Relaxed structures: Pd2InAs

Films of Pd2InAs with (100) faces were cut to different thicknesses. Each has the bulk's composition, and bare surfaces. Indices refer to the conventional cell of the ordered crystal (Pmn21). The in-plane lattice was held at the bulk's, and all atoms relaxed.

The (100) surface of Pd2InAs (Pmn21), 3.5 Å film, relaxed in LDA (VASP):
8
Lattice="6.1839 0 0 0 6.2148 0 0 0 14.772" pbc="T T F"
In 0.001 0 6.042
As 3.091 3.108 6.176
Pd 1.681 1.554 7.386
Pd 4.503 1.554 7.385
Pd 1.681 4.661 7.387
Pd 4.503 4.661 7.386
As 3.093 0 8.596
In 6.183 3.107 8.73

The (100) surface of Pd2InAs (Pmn21), 5.3 Å film, relaxed in LDA (VASP):
12
Lattice="6.1839 0 0 0 6.2148 0 0 0 16.5439" pbc="T T F"
In 5.879 0.402 6.539
As 2.686 2.741 6.535
Pd 4.544 4.296 6.633
Pd 1.765 4.989 6.785
Pd 1.651 1.231 8.272
Pd 4.373 1.941 8.272
In 0.255 3.479 8.272
As 3.523 5.781 8.272
Pd 1.765 4.989 9.759
Pd 4.544 4.296 9.911
In 5.879 0.402 10.005
As 2.686 2.741 10.009

The (100) surface of Pd2InAs (Pmn21), 7.1 Å film, relaxed in LDA (VASP):
16
Lattice="6.1839 0 0 0 6.2148 0 0 0 18.3159" pbc="T T F"
As 2.667 2.7 6.4
In 5.864 0.369 6.611
Pd 4.501 4.279 6.681
Pd 1.778 4.975 6.736
Pd 1.654 1.262 8.217
Pd 4.384 1.932 8.209
In 0.273 3.58 8.3
As 3.46 5.763 8.271
In 5.911 0.472 10.016
As 2.723 2.655 10.045
Pd 4.529 4.37 10.099
Pd 1.799 5.04 10.107
Pd 1.683 1.171 11.635
Pd 4.406 1.868 11.58
In 0.319 3.476 11.705
As 3.517 5.807 11.916
